Relaxed structures: InGa4As4Sb

Films of InGa4As4Sb were cut with (010) or (100) faces. Each has the bulk's composition, and bare surfaces. Indices refer to the conventional cell of the ordered crystal (Imm2). On the tetragonal axes of the simpler crystal in which Ga and In aren't told apart, (010) is of the type {100} and (100) is of the type {100}. The in-plane lattice was held at the bulk's, and all atoms relaxed.

InGa4As4Sb (Imm2), relaxed in r2SCAN+D3(BJ):
{"group": "Imm2", "cell": {"a": 4.114, "b": 4.116, "c": 29.131}, "sites": [["As", "2a", 0, 0, 0.1456], ["As", "2a", 0, 0, 0.3481], ["As", "2a", 0, 0, 0.5515], ["As", "2a", 0, 0, 0.9579], ["Ga", "2b", 0, 0.5, 0.0045], ["Ga", "2b", 0, 0.5, 0.1927], ["Ga", "2b", 0, 0.5, 0.5985], ["Ga", "2b", 0, 0.5, 0.8013], ["In", "2b", 0, 0.5, 0.403], ["Sb", "2a", 0, 0, 0.747]]}

The (010) surface of InGa4As4Sb (Imm2), 8.3 Å film, relaxed in HSE06:
40
Lattice="4.1442 0 0 0 29.3225 0 0 0 19.195" pbc="T T F"
As 0 4.469 5.929
As 0 27.611 6.223
As 0 10.681 6.277
Sb 0 21.945 6.344
As 0 16.036 6.428
In 2.072 3.108 6.67
Ga 2.072 9.453 6.809
Ga 2.072 26.522 7.004
Ga 2.072 14.913 7.172
Ga 2.072 20.705 7.31
Ga 0 5.692 8.071
Ga 0 29.029 8.247
As 2.072 1.101 8.323
Sb 2.072 7.299 8.304
Ga 0 11.705 8.53
Ga 0 23.384 8.6
In 0 17.377 8.716
As 2.072 24.791 8.712
As 2.072 13.088 8.784
As 2.072 18.978 9.012
As 0 4.316 10.183
As 0 27.749 10.411
In 2.072 2.716 10.479
As 0 10.13 10.483
Ga 2.072 8.722 10.595
Ga 2.072 26.367 10.665
Ga 2.072 14.367 10.948
As 0 15.762 10.872
Sb 0 21.96 10.891
Ga 2.072 20.353 11.124
Ga 0 6.044 11.885
Ga 0 0.252 12.023
Ga 0 11.86 12.191
Ga 0 24.114 12.386
In 0 17.769 12.525
As 2.072 1.375 12.767
Sb 2.072 7.284 12.851
As 2.072 25.342 12.918
As 2.072 12.949 12.972
As 2.072 19.13 13.266

The (010) surface of InGa4As4Sb (Imm2), 8.3 Å film, relaxed in PBEsol:
40
Lattice="4.1292 0 0 0 29.1748 0 0 0 19.195" pbc="T T F"
As 0 4.454 5.915
As 0 27.458 6.217
As 0 10.656 6.29
As 0 15.967 6.444
Sb 0 21.833 6.365
In 2.065 3.1 6.687
Ga 2.065 9.432 6.835
Ga 2.065 26.383 7.021
Ga 2.065 14.853 7.204
Ga 2.065 20.608 7.35
Ga 0 5.658 8.055
Ga 0 28.865 8.237
As 2.065 1.077 8.312
Sb 2.065 7.259 8.291
Ga 0 11.647 8.547
Ga 0 23.253 8.621
In 0 17.279 8.742
As 2.065 24.653 8.72
As 2.065 13.022 8.8
As 2.065 18.879 9.042
As 0 4.292 10.153
As 0 27.609 10.395
In 2.065 2.691 10.453
As 0 10.066 10.475
Ga 2.065 8.665 10.574
Ga 2.065 26.235 10.648
As 0 15.664 10.883
Sb 0 21.847 10.904
Ga 2.065 14.278 10.958
Ga 2.065 20.245 11.14
Ga 0 6.021 11.845
Ga 0 0.266 11.991
Ga 0 11.795 12.174
Ga 0 24.019 12.36
In 0 17.687 12.508
As 2.065 1.38 12.751
Sb 2.065 7.246 12.83
As 2.065 25.243 12.905
As 2.065 12.87 12.978
As 2.065 19.041 13.28

The (010) surface of InGa4As4Sb (Imm2), 8.3 Å film, relaxed in r2SCAN:
40
Lattice="4.1369 0 0 0 29.2716 0 0 0 19.195" pbc="T T F"
As 0 4.47 5.928
As 0 27.55 6.228
As 0 10.679 6.29
As 0 16.002 6.438
Sb 0 21.906 6.362
In 2.068 3.101 6.661
Ga 2.068 9.453 6.807
Ga 2.068 26.466 7.003
Ga 2.068 14.886 7.177
Ga 2.068 20.668 7.323
Ga 0 5.684 8.067
Ga 0 28.969 8.244
As 2.068 1.088 8.309
Sb 2.068 7.291 8.285
Ga 0 11.69 8.541
Ga 0 23.343 8.618
In 0 17.341 8.73
As 2.068 24.748 8.713
As 2.068 13.068 8.787
As 2.068 18.948 9.02
As 0 4.312 10.175
As 0 27.704 10.408
In 2.068 2.705 10.465
As 0 10.112 10.482
Ga 2.068 8.707 10.577
Ga 2.068 26.326 10.654
As 0 15.723 10.886
Sb 0 21.927 10.91
Ga 2.068 14.334 10.951
Ga 2.068 20.319 11.128
Ga 0 6.032 11.872
Ga 0 0.25 12.018
Ga 0 11.83 12.192
Ga 0 24.089 12.388
In 0 17.737 12.534
As 2.068 1.367 12.757
Sb 2.068 7.27 12.833
As 2.068 25.315 12.905
As 2.068 12.914 12.967
As 2.068 19.106 13.267

The (010) surface of InGa4As4Sb (Imm2), 8.3 Å film, relaxed in r2SCAN+D3(BJ):
40
Lattice="4.116 0 0 0 29.1332 0 0 0 19.195" pbc="T T F"
As 0 4.454 5.936
As 0 27.429 6.23
As 0 10.63 6.286
As 0 15.924 6.422
Sb 0 21.813 6.351
In 2.058 3.085 6.678
Ga 2.058 9.404 6.811
Ga 2.058 26.344 7.008
Ga 2.058 14.81 7.17
Ga 2.058 20.574 7.316
Ga 0 5.652 8.078
As 2.058 1.083 8.33
Sb 2.058 7.257 8.3
Ga 0 28.83 8.253
Ga 0 11.63 8.537
Ga 0 23.231 8.612
In 0 17.254 8.712
As 2.058 24.632 8.716
As 2.058 13.004 8.786
As 2.058 18.859 9.012
As 0 4.293 10.183
As 0 27.571 10.409
In 2.058 2.688 10.483
As 0 10.065 10.479
Ga 2.058 8.665 10.583
Ga 2.058 26.196 10.658
Ga 2.058 14.264 10.942
As 0 15.65 10.865
Sb 0 21.823 10.895
Ga 2.058 20.219 11.117
Ga 0 6.007 11.879
Ga 0 0.243 12.025
Ga 0 11.777 12.187
Ga 0 23.97 12.384
In 0 17.651 12.517
As 2.058 1.358 12.773
Sb 2.058 7.246 12.844
As 2.058 25.197 12.909
As 2.058 12.863 12.965
As 2.058 19.021 13.259

The (100) surface of InGa4As4Sb (Imm2), 8.3 Å film, relaxed in r2SCAN+D3(BJ):
40
Lattice="29.1332 0 0 0 4.1143 0 0 0 19.1938" pbc="T T F"
As 18.808 0 6.135
As 1.256 0 6.163
Sb 7.467 0 6.194
As 24.863 0 6.169
As 13.006 0 6.511
Ga 19.973 2.057 6.799
In 2.622 2.057 6.915
Ga 25.997 2.057 6.877
Ga 8.707 2.057 7.155
Ga 14.155 2.057 7.193
Ga 0.062 0 8.307
Ga 23.599 0 8.279
Ga 6.024 0 8.438
In 17.579 0 8.482
Sb 21.993 2.057 8.466
As 27.806 2.057 8.481
As 4.629 2.057 8.568
Ga 11.815 0 8.668
As 10.426 2.057 8.845
As 15.979 2.057 8.778
As 24.993 0 10.348
As 1.412 0 10.415
Ga 26.382 2.057 10.526
As 19.195 0 10.626
Sb 7.427 0 10.728
As 13.239 0 10.713
In 3.012 2.057 10.712
Ga 20.59 2.057 10.756
Ga 9.032 2.057 10.915
Ga 14.628 2.057 10.887
Ga 23.274 0 12.039
Ga 28.722 0 12
Ga 11.43 0 12.317
In 17.189 0 12.279
Ga 5.407 0 12.395
As 27.573 2.057 12.682
As 10.297 2.057 13.025
As 15.822 2.057 13.031
Sb 22.033 2.057 13
As 4.242 2.057 13.059
